Crystal record: Pt2NiSi6 (Immm)

This crystal was derived from Co2NiSi6 (Immm; itself made from CoSi2 by substitution) by replacing Co by Pt.

Method
The geometry is from PBEsol (Quantum ESPRESSO, 45 Ry cutoff) under symmetry constraints. Values from the machine-learned potential SevenNet-l3i5 and optB88-vdW (VASP) follow a separate relaxation.

Computing times, on virtual CPUs of a shared server
Method | k-points | One run
PBEsol (Quantum ESPRESSO) | 8×8×8 | 1.7 min on 8 CPUs
optB88-vdW (VASP) | 8×8×8 | not given
r2SCAN (VASP) | 8×8×8 | not given
SevenNet-l3i5 | n/a | under 1 s on 1 CPU
One run is the wall time to compute the 9-atom cell from scratch, at fixed geometry with those k-points, plus any analysis of its bands, orbitals and charges, which differs between methods.

The density of states is a broadened average over interpolated bands, and can be 20% or more from the value at the Fermi level itself. The properties listed below are for a state with no moment on Ni.

Structure
Orthorhombic, Immm (No. 71), with a = 3.998 Å, b = 5.630 Å, c = 11.955 Å
Si 8l (0, 0.240, 0.1592), 4h (1/2, 0.229, 0)
Pt 4i (0, 0, 0.3352)
Ni 2a (0, 0, 0)

Properties
Method | Formation energy (eV/atom) | Volume per atom (Å³) | Bulk modulus (GPa) | Density of states at E_F (states/eV per atom)
PBEsol | −0.465 | 14.95 | n/a | 0.27
SevenNet-l3i5 | −0.431 | 15.26 | 156 | n/a
optB88-vdW | −0.285 | 15.62 | n/a | 0.29

It has no band gap in PBEsol.

Stability
At 0 K, SevenNet-l3i5 finds no imaginary vibration in a supercell of 36 atoms.